Trigonal Re2S3Se from first principles

This crystal was derived from Mo2S3Se (P-3m1; itself made from MoS2 by substitution) by replacing Mo by Re.

Method
VASP relaxed the cell in PBE+D3(BJ), with PBE PAW potentials (S, Se, Re), a 450 eV cutoff, Gaussian smearing of 0.1 eV.

Computing times, on virtual CPUs of a shared server
Method | k-points | One run
PBE+D3(BJ) (VASP) | 12×12×1 | 3.9 min on 1 CPU
One run is the wall time to compute the 12-atom cell from scratch, at fixed geometry with those k-points, plus any analysis of its bands, orbitals and charges, which differs between methods.

A machine-learned potential finds that this structure, once disturbed, distorts and gains at least 60 meV per atom. The density of states is a broadened average over interpolated bands, and can be 20% or more from the value at the Fermi level itself. The formation energy's elemental references include the S8 molecule.

Structure
data_Re2S3Se
_symmetry_space_group_name_H-M 'P-3m1'
_symmetry_Int_Tables_number 164
_cell_length_a 3.126
_cell_length_b 3.126
_cell_length_c 24.57
_cell_angle_alpha 90
_cell_angle_beta 90
_cell_angle_gamma 120
loop_
_atom_site_label
_atom_site_fract_x
_atom_site_fract_y
_atom_site_fract_z
S1 0.6667 0.3333 0.3018
S2 0.3333 0.6667 0.1848
S3 0.3333 0.6667 0.0559
Se1 0.6667 0.3333 0.4392
Re1 0.6667 0.3333 0.121
Re2 0.3333 0.6667 0.3638

Properties
Property | PBE+D3(BJ)
Formation energy (eV/atom) | −0.312
Volume per atom (Å³) | 17.33
Density of states within 0.4 eV of E_F (states/eV per atom) | 0.74

It has no band gap in PBE+D3(BJ), and the states at the Fermi level are mainly Re d.